Relaxed structures: Na2UF6

One point defect at a time was put into Na2UF6: F vacancy (12-fold site); F vacancy (4-fold site); U-on-Na antisite (site 3 of 3). The perfect cell has 36 atoms. In each cell the atoms and the lattice relaxed.

Na2UF6 (P-3), spin-polarized, relaxed in PBEsol:
{"group": "P-3", "cell": {"a": 6.086, "c": 7.168}, "sites": [["F", "6g", 0.0824, 0.3929, 0.1061], ["F", "6g", 0.0949, 0.3847, 0.6472], ["Na", "1a", 0, 0, 0], ["Na", "1b", 0, 0, 0.5], ["Na", "2d", "1/3", "2/3", 0.3725], ["U", "2d", "1/3", "2/3", 0.8584]]}

Na2UF6 (P-3), spin-polarized, relaxed in r2SCAN:
{"group": "P-3", "cell": {"a": 6.083, "c": 7.156}, "sites": [["F", "6g", 0.0841, 0.3918, 0.1071], ["F", "6g", 0.0929, 0.3842, 0.6441], ["Na", "1a", 0, 0, 0], ["Na", "1b", 0, 0, 0.5], ["Na", "2d", "1/3", "2/3", 0.3739], ["U", "2d", "1/3", "2/3", 0.8571]]}

A neutral F vacancy (12-fold site) in Na2UF6 (P-3), 36-atom cell, spin-polarized, relaxed in PBEsol:
35
Lattice="6.1382 0.01 -0.0316 -3.0606 5.2369 0.0362 -0.0752 0.0561 14.5393" pbc="T T T"
Na -0.031 3.482 0.9
F 4.511 1.503 1.195
F 1.739 0.299 1.327
F 2.66 3.507 1.443
U 2.835 1.676 2.697
F 0.56 2.233 2.842
Na 5.956 0.07 2.918
F 0.748 4.814 3.005
F 1.731 0.135 4.198
F 4.599 1.929 4.191
F 2.363 3.201 4.443
U 0.031 3.527 4.848
F 0.988 4.991 6.161
F 0.731 2.067 6.342
F -1.514 3.669 6.451
Na 3.106 1.896 6.597
Na 0.037 0.04 7.273
F 2.058 0.536 8.444
Na -0.039 3.503 8.395
F 4.68 1.511 8.463
F 2.501 3.314 8.459
U 3.063 1.773 9.991
F 0.721 2.107 10.227
F 0.876 4.82 10.247
F -1.595 3.611 10.274
Na -3.073 5.252 10.771
F 2.13 0.46 11.763
F 4.736 1.603 11.763
F 2.38 3.248 11.783
U 0.006 3.502 12.035
Na 3.126 1.769 13.578
F -1.609 3.683 13.582
F 0.908 4.795 13.645
F 0.674 2.084 13.658
Na 3.022 5.259 14.347
